Hexagonal Y3NiIn2Ga3 from first principles

The starting structure is a calculated one from the Alexandria database (agm002296933).

How was it computed?
r2SCAN: meta-GGA DFT (our DFT code), gave the structure
PBEsol: plane-wave DFT (our DFT code), relaxed for itself
MACE-MPA-0: machine-learned potential, relaxed for itself
HISS: hybrid DFT (our DFT code), at the r2SCAN geometry

Computing times, on virtual CPUs of a shared AMD EPYC server
Method | k-points | One run
r2SCAN (our DFT code) | 5×5×8 | 67 s on 1 CPU
r2SCAN (VASP) | 5×5×8 | not given
PBEsol (our DFT code) | 5×5×8 | 46 s on 1 CPU
r2SCAN+rVV10 (our DFT code) | 5×5×8 | 40 s on 1 CPU
HSE06 (our DFT code) | 5×5×8 | 86 s on 6 CPUs
HISS (our DFT code) | 5×5×8 | 90 s on 6 CPUs
MACE-MPA-0 | n/a | under 1 s on 1 CPU
One run is the wall time to compute the 9-atom cell from scratch, at fixed geometry with those k-points, plus any analysis of its bands, orbitals and charges, which differs between methods.

The properties listed below are for a state with no moment on Ni. HISS tends to make a metal's bands too wide and its moments too large, so a GGA is often nearer to measurement. HISS is a doubly range-separated hybrid on PBE, with exact exchange only at middle range. The density of states is a broadened average over interpolated bands, and can be 20% or more from the value at the Fermi level itself.

Where are the atoms?
The crystal is hexagonal (P-62m). Its primitive cell in extended XYZ format, in Å:
9
Lattice="7.1314 0 0 -3.5657 6.176 0 0 0 4.3278" pbc="T T T"
Ni 0 0 0
Ga 5.536 0 2.164
Ga 0.798 1.382 2.164
Ga -2.768 4.794 2.164
Y 2.738 0 0
Y 2.197 3.805 0
Y -1.369 2.371 0
In 0 4.117 2.164
In 3.566 2.059 2.164

What does the calculation predict?
Formation energy (eV/atom): r2SCAN gives −0.615, PBEsol gives −0.582, MACE-MPA-0 gives −0.531
Volume per atom (Å³): r2SCAN gives 21.18, PBEsol gives 20.57, MACE-MPA-0 gives 21.76
Bulk modulus (GPa): PBEsol gives 77, MACE-MPA-0 gives 69
Density of states at E_F (states/eV per atom): r2SCAN gives 0.37, PBEsol gives 0.41, HISS gives 0.29
Shear modulus (GPa): PBEsol gives 44, MACE-MPA-0 gives 31
Debye temperature from elasticity (K): PBEsol gives 308, MACE-MPA-0 gives 261
Highest phonon at Γ (cm⁻¹): PBEsol gives 190, MACE-MPA-0 gives 171

It has no band gap in r2SCAN. It has none in HSE06 or HISS either.

What is known of its stability?
At 0 K, PBEsol finds no imaginary vibration at the zone centre.